Relaxed structures: Mo2V2S5Se3

One point defect at a time was put into Mo2V2S5Se3: V vacancy (next to 1 S and 5 Se); Se-on-Mo antisite (next to 6 S). The perfect cell has 24 atoms. Its lattice was held, and the atoms relaxed.

Mo2V2S5Se3 (Pm), relaxed in r2SCAN+D3(BJ):
{"group": "Pm", "cell": {"a": 5.584, "b": 3.219, "c": 12.28, "beta": 90.22}, "sites": [["Mo", "1a", 0.8258, 0, 0.7539], ["Mo", "1b", 0.6623, 0.5, 0.2484], ["S", "1a", 0.8353, 0, 0.1265], ["S", "1a", 0.8377, 0, 0.37], ["S", "1b", 0.3227, 0.5, 0.1286], ["S", "1b", 0.3244, 0.5, 0.3683], ["S", "1b", 0.6649, 0.5, 0.877], ["Se", "1a", 0.1747, 0, 0.6247], ["Se", "1a", 0.1754, 0, 0.8841], ["Se", "1b", 0.6629, 0.5, 0.6153], ["V", "1a", 0.1663, 0, 0.2485], ["V", "1b", 0.3476, 0.5, 0.7549]]}

Mo2V2S5Se3 (Pm), relaxed in rVV10:
{"group": "Pm", "cell": {"a": 5.669, "b": 3.268, "c": 12.397, "beta": 90.3}, "sites": [["Mo", "1a", 0.8265, 0, 0.7541], ["Mo", "1b", 0.6624, 0.5, 0.2483], ["S", "1a", 0.8346, 0, 0.1258], ["S", "1a", 0.8378, 0, 0.3706], ["S", "1b", 0.3223, 0.5, 0.1281], ["S", "1b", 0.3247, 0.5, 0.3688], ["S", "1b", 0.6656, 0.5, 0.8775], ["Se", "1a", 0.1745, 0, 0.6234], ["Se", "1a", 0.1761, 0, 0.8858], ["Se", "1b", 0.6628, 0.5, 0.614], ["V", "1a", 0.1655, 0, 0.2486], ["V", "1b", 0.3473, 0.5, 0.7551]]}

A neutral V vacancy (next to 1 S and 5 Se) in Mo2V2S5Se3 (Pm), 24-atom cell, relaxed in r2SCAN+D3(BJ) (doubtful: the cell, or its vacuum, may be too small for this result):
23
Lattice="0 -6.4379 0 5.5835 -3.2189 -0.0104 -0.0242 3.2189 12.2796" pbc="T T T"
Se 4.811 -6.897 1.162
Se 4.765 -2.9 1.201
S 1.883 -1.672 1.584
S 2.206 -4.899 1.913
Mo 0.914 -3.327 3.03
Mo 0.897 0.016 2.992
V 3.761 -1.621 3.089
Se 4.371 -6.099 4.217
Se 1.85 -1.664 4.682
Se 4.81 -2.905 4.877
Se 1.381 -4.888 4.966
S 3.727 -4.843 7.72
S 0.861 -3.226 7.718
S 3.731 -1.625 7.736
S 0.875 -0.043 7.738
V 4.618 -6.458 9.199
Mo 1.833 -4.846 9.196
V 4.62 -3.237 9.199
Mo 1.852 -1.636 9.22
S 3.72 -4.847 10.64
S 0.876 -3.244 10.706
S 3.75 -1.631 10.681
S 0.883 -0.018 10.703

A neutral V vacancy (next to 1 S and 5 Se) in Mo2V2S5Se3 (Pm), 24-atom cell, relaxed in rVV10 (doubtful: the cell, or its vacuum, may be too small for this result):
23
Lattice="0 -6.5361 0 5.669 -3.268 -0.0146 -0.0336 3.268 12.3965" pbc="T T T"
Se 4.865 -6.96 1.171
Se 4.814 -2.962 1.21
S 1.909 -1.687 1.59
S 2.224 -4.964 1.892
Mo 0.912 0.026 3.006
Mo 0.926 -3.373 3.053
V 3.809 -1.638 3.124
Se 4.441 -6.205 4.304
Se 1.87 -1.675 4.741
Se 4.86 -2.985 4.905
Se 1.444 -4.949 5.012
S 3.778 -4.921 7.781
S 0.871 -3.277 7.783
S 3.781 -1.655 7.8
S 0.885 -0.048 7.804
V 4.686 -6.56 9.282
Mo 1.856 -4.924 9.281
V 4.688 -3.29 9.283
Mo 1.875 -1.665 9.31
S 3.772 -4.925 10.742
S 0.887 -3.299 10.816
S 3.805 -1.659 10.788
S 0.895 -0.021 10.814

A neutral Se-on-Mo antisite (next to 6 S) in Mo2V2S5Se3 (Pm), 24-atom cell, relaxed in r2SCAN+D3(BJ):
24
Lattice="0 -6.4379 0 5.5835 -3.2189 -0.0104 -0.0242 3.2189 12.2796" pbc="T T T"
Se 4.595 -6.43 1.422
Se 4.593 -3.218 1.434
S 1.865 -4.82 1.524
S 1.862 -1.61 1.526
V 3.638 -4.833 3.02
Mo 0.95 -3.218 3.035
V 3.637 -1.593 3.014
Mo 0.964 0.006 3.031
Se 4.591 -6.436 4.616
Se 4.595 -3.21 4.606
Se 1.867 -4.825 4.729
Se 1.868 -1.606 4.728
S 0.718 -3.193 7.639
S 3.86 -4.846 7.69
S 3.724 -1.615 7.792
S 0.852 -0.126 7.759
V 4.656 -6.419 9.248
Se 2.152 -4.326 9.177
Mo 1.746 -1.671 9.227
V 4.65 -3.291 9.291
S 3.706 -1.617 10.712
S 3.768 -4.916 10.76
S 0.749 -3.185 10.817
S 0.769 -0.14 10.788

A neutral Se-on-Mo antisite (next to 6 S) in Mo2V2S5Se3 (Pm), 24-atom cell, relaxed in rVV10:
24
Lattice="0 -6.5361 0 5.669 -3.268 -0.0146 -0.0336 3.268 12.3965" pbc="T T T"
Se 4.666 -6.521 1.413
Se 4.663 -3.262 1.425
S 1.894 -4.888 1.532
S 1.889 -1.628 1.532
V 3.694 -4.898 3.047
V 3.693 -1.615 3.036
Mo 0.965 -3.261 3.062
Mo 0.977 0.012 3.058
Se 4.662 -6.53 4.67
Se 4.667 -3.252 4.664
Se 1.896 -4.893 4.792
Se 1.897 -1.624 4.789
S 3.919 -4.926 7.747
S 0.707 -3.239 7.692
S 0.857 -0.136 7.826
S 3.773 -1.647 7.858
V 4.722 -6.526 9.338
Se 2.175 -4.405 9.251
Mo 1.766 -1.705 9.311
V 4.711 -3.347 9.379
S 3.753 -1.652 10.819
S 3.82 -5.001 10.871
S 0.745 -3.228 10.938
S 0.773 -0.144 10.891
